Relaxed structures: PbFe2O4

Shear strain was applied to PbFe2O4 between [010] and [001]. The strain is the decrease of the right angle between them, in hundredths of a radian. Only the atoms relaxed in the strained cells.

PbFe2O4 (Cc), spin-polarized, relaxed in PBE (VASP):
{"group": "Cc", "cell": {"a": 5.382, "b": 9.458, "c": 8.786, "beta": 90.01}, "sites": [["Fe", "4a", 0.4587, 0.1754, 0.9415], ["Fe", "4a", 0.4587, 0.1755, 0.546], ["O", "4a", 0.3049, 0.3175, 0.4316], ["O", "4a", 0.3049, 0.3174, 0.056], ["O", "4a", 0.3286, 0.1949, 0.7437], ["O", "4a", 0.3364, 0.0001, 0.4936], ["Pb", "4a", 0.4987, 0.464, 0.2437]]}

PbFe2O4 (Cc), +0.75% shear strain between [010] and [001], spin-polarized, relaxed in PBE (VASP):
14
Lattice="-4.7389 -2.7089 0 4.7187 -2.6734 0 0 -0.0009 8.786" pbc="T T T"
Fe 1.647 -2.905 0.405
O 1.719 -1.042 0.485
O 1.84 -3.605 2.141
Pb -4.401 -2.695 2.142
O 1.72 -1.042 3.797
Fe 1.647 -2.905 3.878
O -0.013 -3.573 4.322
Fe -1.671 -2.923 4.795
O -1.733 -1.059 4.889
O -1.846 -3.622 6.534
Pb 4.377 -2.7 6.535
O -1.733 -1.06 8.18
Fe -1.672 -2.923 8.274
O -0.014 -3.574 8.746

PbFe2O4 (Cc), +1.5% shear strain between [010] and [001], spin-polarized, relaxed in PBE (VASP):
14
Lattice="-4.7489 -2.7266 0 4.7086 -2.6557 0 0 -0.0009 8.786" pbc="T T T"
Fe 1.634 -2.896 0.406
O 1.713 -1.034 0.482
O 1.834 -3.596 2.141
Pb -4.413 -2.695 2.141
O 1.714 -1.034 3.8
Fe 1.634 -2.896 3.877
O -0.026 -3.572 4.31
Fe -1.684 -2.931 4.795
O -1.74 -1.067 4.894
O -1.852 -3.632 6.534
Pb 4.365 -2.702 6.535
O -1.739 -1.068 8.175
Fe -1.684 -2.932 8.274
O -0.026 -3.573 8.759

PbFe2O4 (Cc), +2.25% shear strain between [010] and [001], spin-polarized, relaxed in PBE (VASP):
14
Lattice="-4.759 -2.7444 0 4.6985 -2.638 0 0 -0.0009 8.786" pbc="T T T"
Fe 1.622 -2.887 0.409
O 1.707 -1.025 0.476
O 1.834 -3.59 2.141
Pb -4.425 -2.693 2.141
O 1.707 -1.025 3.806
Fe 1.623 -2.887 3.874
O -0.04 -3.569 4.291
Fe -1.696 -2.94 4.793
O -1.749 -1.076 4.9
O -1.851 -3.641 6.534
Pb 4.352 -2.707 6.534
O -1.749 -1.077 8.169
Fe -1.696 -2.941 8.276
O -0.04 -3.57 8.779
